Crystal record: In2Ga3As5 (Imm2)

The starting structure is that of GaAs (F-43m), with 2/5 of the Ga replaced by In in one ordered arrangement.

How was it computed?
GPAW relaxed the cell in PBE, with GPAW's PBE PAW data sets, plane waves to 550 eV, Gaussian smearing of 0.02 eV. That geometry also served for rSCAN (VASP). A copy was also relaxed with the machine-learned potential MACE-MPA-0.

Computing times, on virtual CPUs of a shared server
Method | k-points | One run
PBE (GPAW) | 6×6×6 | 8.4 min on 8 CPUs
rSCAN (VASP) | 6×6×6 | not given
MACE-MPA-0 | n/a | under 1 s on 1 CPU
One run is the wall time to compute the 10-atom cell from scratch, at fixed geometry with those k-points, plus any analysis of its bands, orbitals and charges, which differs between methods.

Where are the atoms?
data_In2Ga3As5
_symmetry_space_group_name_H-M 'Imm2'
_symmetry_Int_Tables_number 44
_cell_length_a 4.189
_cell_length_b 20.94
_cell_length_c 5.94
_cell_angle_alpha 90
_cell_angle_beta 90
_cell_angle_gamma 90
loop_
_atom_site_label
_atom_site_fract_x
_atom_site_fract_y
_atom_site_fract_z
Ga1 0 0 0.9978
Ga2 0 0.2008 0.0016
As1 0 0.1001 0.2286
As2 0 0.5 0.2634
As3 0 0.2944 0.2642
In1 0 0.3974 0

In has 4 As at 2.64 to 2.67 Å; Ga has 4 As at 2.50 to 2.53 Å.

What does the calculation predict?
Method | Band gap (eV) | Formation energy (eV/atom) | Volume per atom (Å³) | Bulk modulus (GPa)
PBE | 0.00 | −0.297 | 26.05 | n/a
MACE-MPA-0 | n/a | −0.292 | 26.11 | 56
rSCAN | 0.10 | n/a | n/a | n/a

It has no band gap in PBE.

What is known of its stability?
At 0 K, MACE-MPA-0 finds no imaginary vibration in a supercell of 80 atoms.